Computed properties of Hf3Zr3Al6C10 (P-3m1)

The starting structure is that of Hf3Al3C5 (P6_3/mmc), with half of the Hf replaced by Zr in one ordered arrangement.

Structure relaxed by PBEsol in the program GPAW. Relaxed separately: the machine-learned potential PET-OMAD-S.

Computing times, on virtual CPUs of a shared server
Method | k-points | One run
PBEsol (GPAW) | 10×10×1 | 2 min on 8 CPUs
PET-OMAD-S | n/a | under 1 s on 1 CPU
One run is the wall time to compute the 22-atom cell from scratch, at fixed geometry with those k-points, plus any analysis of its bands, orbitals and charges, which differs between methods.

The density of states is a broadened average over interpolated bands, and can be 20% or more from the value at the Fermi level itself. The formation energy's elemental references include diamond-cubic C. The k-mesh alone can make changes of about 3% in the density of states, so its trend here is hardly resolved.

Property | Method and value
Formation energy (eV/atom) | PBEsol gives −0.610, PET-OMAD-S gives −0.613
Volume per atom (Å³) | PBEsol gives 11.91, PET-OMAD-S gives 11.88
Bulk modulus (GPa) | PET-OMAD-S gives 195
Density of states within 0.4 eV of E_F (states/eV per atom) | PBEsol gives 0.09

It has no band gap in PBEsol, and the states at the Fermi level are mainly Hf d and Zr d.

At 0 K, PET-OMAD-S finds no imaginary vibration at the zone centre.

data_Hf3Zr3Al6C10
_symmetry_space_group_name_H-M 'P-3m1'
_symmetry_Int_Tables_number 164
_cell_length_a 3.324
_cell_length_b 3.324
_cell_length_c 27.393
_cell_angle_alpha 90
_cell_angle_beta 90
_cell_angle_gamma 120
loop_
_atom_site_label
_atom_site_fract_x
_atom_site_fract_y
_atom_site_fract_z
C1 0.3333 0.6667 0.4509
C2 0 0 0.3509
C3 0 0 0.1521
C4 0.3333 0.6667 0.05
C5 0.3333 0.6667 0.2509
Al1 0.3333 0.6667 0.3244
Al2 0.3333 0.6667 0.177
Al3 0 0 0.2495
Zr1 0.6667 0.3333 0.0952
Zr2 0 0 0
Hf1 0.6667 0.3333 0.406
Hf2 0 0 0.5